Relaxed structures: Sc4PdAg3

In Sc4PdAg3, every Sc atom was replaced by Ti, Zr or La. Each began in the structure of Sc4PdAg3, and the atoms and the lattice relaxed within its symmetry.

Sc4PdAg3 (P4/mmm), relaxed in r2SCAN (our DFT code):
{"group": "P4/mmm", "cell": {"a": 3.381, "c": 13.575}, "sites": [["Ag", "1d", 0.5, 0.5, 0.5], ["Ag", "2h", 0.5, 0.5, 0.2459], ["Pd", "1c", 0.5, 0.5, 0], ["Sc", "2g", 0, 0, 0.1169], ["Sc", "2g", 0, 0, 0.3721]]}

Sc4PdAg3 (P4/mmm), relaxed in PBEsol (our DFT code):
{"group": "P4/mmm", "cell": {"a": 3.351, "c": 13.441}, "sites": [["Ag", "1d", 0.5, 0.5, 0.5], ["Ag", "2h", 0.5, 0.5, 0.2458], ["Pd", "1c", 0.5, 0.5, 0], ["Sc", "2g", 0, 0, 0.117], ["Sc", "2g", 0, 0, 0.3722]]}

Sc4PdAg3 (P4/mmm), relaxed in vdW-DF3-opt1 (Quantum ESPRESSO):
{"group": "P4/mmm", "cell": {"a": 3.353, "c": 13.451}, "sites": [["Ag", "1d", 0.5, 0.5, 0.5], ["Ag", "2h", 0.5, 0.5, 0.2459], ["Pd", "1c", 0.5, 0.5, 0], ["Sc", "2g", 0, 0, 0.117], ["Sc", "2g", 0, 0, 0.3722]]}

Ti4PdAg3 (P4/mmm), relaxed in PBEsol (our DFT code):
{"group": "P4/mmm", "cell": {"a": 2.768, "c": 16.631}, "sites": [["Ag", "1d", 0.5, 0.5, 0.5], ["Ag", "2h", 0.5, 0.5, 0.2446], ["Pd", "1c", 0.5, 0.5, 0], ["Ti", "2g", 0, 0, 0.1157], ["Ti", "2g", 0, 0, 0.3726]]}

Ti4PdAg3 (P4/mmm), relaxed in vdW-DF3-opt1 (Quantum ESPRESSO):
{"group": "P4/mmm", "cell": {"a": 2.777, "c": 16.656}, "sites": [["Ag", "1d", 0.5, 0.5, 0.5], ["Ag", "2h", 0.5, 0.5, 0.2445], ["Pd", "1c", 0.5, 0.5, 0], ["Ti", "2g", 0, 0, 0.1158], ["Ti", "2g", 0, 0, 0.3726]]}

Zr4PdAg3 (P4/mmm), relaxed in PBEsol (our DFT code):
{"group": "P4/mmm", "cell": {"a": 2.985, "c": 16.721}, "sites": [["Ag", "1d", 0.5, 0.5, 0.5], ["Ag", "2h", 0.5, 0.5, 0.2454], ["Pd", "1c", 0.5, 0.5, 0], ["Zr", "2g", 0, 0, 0.1165], ["Zr", "2g", 0, 0, 0.3727]]}

La4PdAg3 (P4/mmm), relaxed in PBEsol (our DFT code):
{"group": "P4/mmm", "cell": {"a": 3.699, "c": 15.016}, "sites": [["Ag", "1d", 0.5, 0.5, 0.5], ["Ag", "2h", 0.5, 0.5, 0.2457], ["La", "2g", 0, 0, 0.1141], ["La", "2g", 0, 0, 0.3719], ["Pd", "1c", 0.5, 0.5, 0]]}

Ti4PdAg3 (P4/mmm), held on the lattice of Sc4PdAg3, spin-polarized, relaxed in r2SCAN (our DFT code):
{"group": "P4/mmm", "cell": {"a": 3.382, "c": 13.574}, "sites": [["Ag", "1d", 0.5, 0.5, 0.5], ["Ag", "2h", 0.5, 0.5, 0.2387], ["Pd", "1c", 0.5, 0.5, 0], ["Ti", "2g", 0, 0, 0.1108], ["Ti", "2g", 0, 0, 0.3707]]}

Ti4PdAg3 (P4/mmm), held on the lattice of Sc4PdAg3, spin-polarized, relaxed in PBEsol (our DFT code):
{"group": "P4/mmm", "cell": {"a": 3.351, "c": 13.441}, "sites": [["Ag", "1d", 0.5, 0.5, 0.5], ["Ag", "2h", 0.5, 0.5, 0.2414], ["Pd", "1c", 0.5, 0.5, 0], ["Ti", "2g", 0, 0, 0.1123], ["Ti", "2g", 0, 0, 0.3713]]}
